Relaxed structures: TiMn2O6

In TiMn2O6, a fraction x of the Mn atoms was replaced by Cr. Every composition used one cell of 9 atoms with 2 of these sites, and the atoms and the lattice relaxed.

TiMn2O6 (P-31m), spin-polarized, not the ground state, relaxed in PBEsol (VASP):
{"group": "P-31m", "cell": {"a": 4.774, "c": 4.287}, "sites": [["Mn", "2c", "1/3", "2/3", 0], ["O", "6k", 0, 0.3401, 0.2384], ["Ti", "1b", 0, 0, 0.5]]}

TiMnCrO6 (P312), spin-polarized, not the ground state, relaxed in PBEsol (VASP):
{"group": "P312", "cell": {"a": 4.781, "c": 4.3}, "sites": [["Cr", "1c", "1/3", "2/3", 0], ["Mn", "1e", "2/3", "1/3", 0], ["O", "6l", 0.3404, 0.0011, 0.2394], ["Ti", "1b", 0, 0, 0.5]]}

TiCr2O6 (P-31m), spin-polarized, relaxed in PBEsol (VASP):
{"group": "P-31m", "cell": {"a": 4.767, "c": 4.339}, "sites": [["Cr", "2c", "1/3", "2/3", 0], ["O", "6k", 0, 0.3387, 0.2404], ["Ti", "1b", 0, 0, 0.5]]}
